Computed properties of Sn2AsI (Pmn21)

Sn2AsI was built from Ge2AsI (Pmn21; itself made from SnS by substitution) by replacing Ge by Sn.

How was it computed?
Our DFT code relaxed the cell in rVV10, with our DFT code's soft PAW datasets, plane waves to 420 eV, Gaussian smearing of 0.02 eV. That geometry also served for the hybrid PBEsol0 (PySCF) and rSCAN (VASP).

Computing times, on virtual CPUs of a shared Intel Xeon (Granite Rapids) server
Method | k-points | One run
rVV10 (our DFT code) | 6×2×5 | 1.8 min on 1 CPU
rSCAN (VASP) | 6×2×5 | not given
PBEsol0 (PySCF) | 3×1×3 | not given
One run is the wall time to compute the 8-atom cell from scratch, at fixed geometry with those k-points, plus any analysis of its bands, orbitals and charges, which differs between methods.

The PBEsol0 k-mesh misses a band edge, which was reached by a step of 0.23 eV along the rVV10 bands. Spin-orbit coupling is left out of the properties listed below, though the crystal holds I. The formation energy's elemental references include the I2 molecule. The geometry comes from the rVV10 functional, which tends to make lattice constants too large, by up to about 3%.

What does the calculation predict?
Property | Method and value
Band gap (eV) | rVV10 gives 0.42, PBEsol0 gives 1.45, rSCAN gives 0.65
Formation energy (eV/atom) | rVV10 gives −0.365
Volume per atom (Å³) | rVV10 gives 32.96
Bulk modulus (GPa) | rVV10 gives 22

In rVV10 the gap is indirect; the valence edge is mainly As p and Sn p; the conduction edge is mainly Sn p. Local-orbital LDA in the program CP2K disagrees on the volume per atom, giving 29.59 Å³.

What is known of its stability?
At 0 K, rVV10 finds no imaginary vibration at the zone centre.

Where are the atoms?
The crystal is orthorhombic (Pmn21). Its primitive cell in extended XYZ format, in Å:
8
Lattice="4.3144 0 0 0 12.2426 0 0 0 4.9916" pbc="T T T"
Sn 0 2.687 1.744
Sn 2.157 4.705 3.273
Sn 2.157 9.556 4.24
Sn 0 7.538 0.777
As 0 4.898 4.99
As 2.157 7.344 2.495
I 2.157 1.267 4.968
I 0 10.976 2.472